Trigonal Ag2In2SeSTe2 from first principles

Ag2In2SeSTe2 was built from AgInSeTe (R3m) by making a 1 + 1 superlattice of Se and S (0001) planes (on the ordered crystal's own axes).

How was it computed?
The geometry is from r2SCAN (VASP, 450 eV cutoff) under symmetry constraints. Single-point runs followed with the hybrid HSE06 (VASP). Values from PBEsol (VASP) and the machine-learned potential MACE-MPA-0 follow a separate relaxation.

Computing times, on virtual CPUs of a shared Intel Xeon server
Method | k-points | One run
r2SCAN (VASP) | 10×10×10 | 3.6 min on 8 CPUs
PBEsol (VASP) | 10×10×10 | 2.7 min on 4 CPUs
MS-PBEl (VASP) | 10×10×10 | 5.4 min on 4 CPUs
HSE06 (VASP) | 10×10×10 | 3.9 h on 16 CPUs
MACE-MPA-0 | n/a | under 1 s on 1 CPU
One run is the wall time to compute the 8-atom cell from scratch, at fixed geometry with those k-points, plus any analysis of its bands, orbitals and charges, which differs between methods. HSE06 (VASP) takes its exact exchange from every second k-point along each axis.

The formation energy's elemental references include the S8 molecule. HSE06 tends to make a metal's bands too wide and its moments too large, so a GGA is often nearer to measurement. The density of states is a broadened average over interpolated bands, and can be 20% or more from the value at the Fermi level itself.

Where are the atoms?
The crystal is trigonal (R3m). Its primitive cell in extended XYZ format, in Å:
8
Lattice="4.4301 0 0 2.215 3.8365 0 0 -2.5577 14.2953" pbc="T T T"
S 4.43 0 2.763
Se 2.215 -1.279 9.852
Ag 4.43 2.558 7.12
Ag 4.43 0 0.164
In 2.215 1.279 3.564
In 4.43 0 10.865
Te 2.215 1.279 6.318
Te 4.43 0 13.597

What does the calculation predict?
Method | Formation energy (eV/atom) | Volume per atom (Å³) | Bulk modulus (GPa) | Density of states within 0.4 eV of E_F (states/eV per atom)
r2SCAN | −0.335 | 30.37 | n/a | 0.28
HSE06 | n/a | n/a | n/a | 0.19
PBEsol | −0.208 | 29.55 | n/a | 0.31
MACE-MPA-0 | −0.285 | 31.32 | 41 | n/a

It has no band gap in r2SCAN. It has none in HSE06 either.

What is known of its stability?
At 0 K, MACE-MPA-0 finds no imaginary vibration in a supercell of 32 atoms.